Sr2Ag5Zn5 (P6mm)

The starting structure is that of SrZn5 (P6/mmm), with half of the Zn replaced by Ag in one ordered arrangement.

How was it computed?
The geometry is from PBE (GPAW, 500 eV cutoff) under symmetry constraints. Values from the machine-learned potential PET-OMat-S follow a separate relaxation.

Computing times, on virtual CPUs of a shared server
Method | k-points | One run
PBE (GPAW) | 6×6×4 | 3.6 min on 6 CPUs
PET-OMat-S | n/a | under 1 s on 1 CPU
One run is the wall time to compute the 12-atom cell from scratch, at fixed geometry with those k-points, plus any analysis of its bands, orbitals and charges, which differs between methods.

The density of states is a broadened average over interpolated bands, and can be 20% or more from the value at the Fermi level itself. The k-mesh alone can make changes of about 3% in the density of states, so its trend here is hardly resolved.

Where are the atoms?
The crystal is hexagonal (P6mm). Its primitive cell in extended XYZ format, in Å:
12
Lattice="-5.7383 0 0 2.8692 -4.9695 0 0 0 8.7292" pbc="T T T"
Zn -2.869 -1.657 0.071
Zn -2.869 0 2.12
Zn -1.435 -2.485 2.12
Zn 1.435 -2.485 2.12
Zn 0 -3.313 0.071
Sr 0 0 0.015
Sr 0 0 4.348
Ag -2.869 -1.657 4.266
Ag -2.869 0 6.628
Ag -1.435 -2.485 6.628
Ag 1.435 -2.485 6.628
Ag 0 -3.313 4.266

What does the calculation predict?
Method | Formation energy (eV/atom) | Volume per atom (Å³) | Bulk modulus (GPa) | Density of states within 0.4 eV of E_F (states/eV per atom)
PBE | −0.205 | 20.74 | n/a | 0.49
PET-OMat-S | −0.224 | 20.83 | 58 | n/a

It has no band gap in PBE. With 8×8×5 k-points in place of 6×6×4, PBE gives a density of states within 0.4 eV of E_F of 0.42 states/eV per atom.

What is known of its stability?
At 0 K, PET-OMat-S finds no imaginary vibration in a supercell of 48 atoms.